Crystal record: NaCo2BiO6 (P4mm)

The starting structure is that of NaBiTi2O6 (Cmm2), with Ti replaced by Co.

VASP relaxed the atoms and the lattice in PBE+U, with PBE PAW potentials (O, Na_pv, Co, Bi), a 520 eV cutoff, Gaussian smearing of 0.05 eV, U = 3.32 eV on Co d and 5×5×3 k-points along the computed cell's own vectors. r2SCAN was run once at that geometry, with no U, from the same starting spins. The spins are collinear and spin–orbit coupling is left out, so no moment has an orbital part. An atom's moment is the part within a sphere round it, so the atoms' moments needn't add up to the cell's. In a test, such moments on V to Ni lay typically 0.2 to 0.4 μB from measured ordered moments. In a test, a search of spin orders like the one below ended with antiparallel spins for three in four known antiferromagnets, and with parallel ones for seven in eight ferromagnets.

Computing times, on virtual CPUs of a shared Intel Xeon server
Method | k-points | Work | Runs | Total CPU time
PBE+U (VASP) | 5×5×3 | 1 cell of 20 atoms, relaxed | 23 | 10 h
r2SCAN (VASP) | 5×5×3 | 1 cell of 20 atoms, fixed geometry | 1 | 35 min
A total includes any relaxation, mostly from another method's geometry, and further runs for band edges, spin states, other properties or references, whose cells and meshes can differ.

The PBE+U formation energy is against the pure elements, each relaxed by the same method but with no U on Co. It includes the fitted corrections of Wang et al. (2021) that the Materials Project uses: −0.687 eV for each O and −1.638 eV for each Co. In a test on known compounds, such values lay typically 0.05 eV per atom from measured enthalpies, and over 0.18 in one case of ten. It doesn't show whether the crystal is stable against other compounds.

Property | Method and value
Net spin moment of the 20-atom cell | PBE+U gives 0.00 μB, r2SCAN gives 0.00 μB
Formation energy | PBE+U gives −1.294 eV/atom
Volume | PBE+U gives 12.76 Å³ per atom

In PBE+U the state given has antiparallel spins that cancel, and a gap at the computed k-points. Its spins started with sizes of 4 μB on Co. The cell was doubled to hold this order. The crystal was first relaxed from a start with parallel spins, and two other patterns of signs were then tried at that geometry. The lower lay 42 meV per atom of Co below the first state, so it was relaxed in its turn and is the one given. The first had parallel spins, with a net moment of 12.15 μB for this cell. An order that wasn't tried may lie lower. The same was done from low starting moments on Co, which ended 7 meV per atom higher, with up to 2.3 μB on Co. The relaxation kept the symmetry of the atoms and their starting spins. Any distortions of under 0.02 Å were then averaged out. The crystal started in the space group Cmm2 and ended in P4mm. That change may belong to this one state at 0 K, and need not be seen in a sample.

The crystal is tetragonal (P4mm). Its 20-atom cell in fractional coordinates:
a, b, c = 5.186, 5.186, 9.489 Å; α, β, γ = 90°, 90°, 90°
O 0 0.5 0.2948
O 0.5 0 0.2948
O 0.7463 0.7463 0.0388
O 0.2537 0.2537 0.0388
O 0.2537 0.7463 0.0388
O 0.7463 0.2537 0.0388
O 0 0.5 0.7948
O 0.5 0 0.7948
O 0.7463 0.7463 0.5388
O 0.2537 0.2537 0.5388
O 0.2537 0.7463 0.5388
O 0.7463 0.2537 0.5388
Na 0 0 0.2044
Na 0 0 0.7044
Co 0 0.5 0.4786
Co 0.5 0 0.4786
Co 0 0.5 0.9786
Co 0.5 0 0.9786
Bi 0.5 0.5 0.1836
Bi 0.5 0.5 0.6836

Spin moments in μB, in the same order of atoms:
PBE+U: 0.55 −0.55 0.00 0.00 0.00 0.00 −0.55 0.55 0.00 0.00 0.00 0.00 0.00 0.00 3.00 −3.00 −3.00 3.00 0.00 0.00
r2SCAN: 0.59 −0.59 0.00 0.00 0.00 0.00 −0.59 0.59 0.00 0.00 0.00 0.00 0.00 0.00 2.97 −2.97 −2.97 2.97 0.00 0.00